Relaxed structures: PbTiO3

In PbTiO3, every Ti atom was replaced by Zr or Sn. Each began in the structure of PbTiO3, and the atoms and the lattice relaxed within its symmetry.

PbSnO3 (P4mm), unstable to distortion according to a learned potential, relaxed in PBEsol (VASP):
{"group": "P4mm", "cell": {"a": 4.078, "c": 4.134}, "sites": [["O", "1b", 0.5, 0.5, 0.0384], ["O", "2c", 0, 0.5, 0.4919], ["Pb", "1a", 0, 0, 0.115], ["Sn", "1b", 0.5, 0.5, 0.5531]]}

PbZrO3 (P4mm), held on the lattice of PbTiO3, relaxed in PBEsol (VASP):
{"group": "P4mm", "cell": {"a": 3.875, "c": 4.191}, "sites": [["O", "1b", 0.5, 0.5, 0.0476], ["O", "2c", 0, 0.5, 0.4744], ["Pb", "1a", 0, 0, 0.1082], ["Zr", "1b", 0.5, 0.5, 0.5855]]}
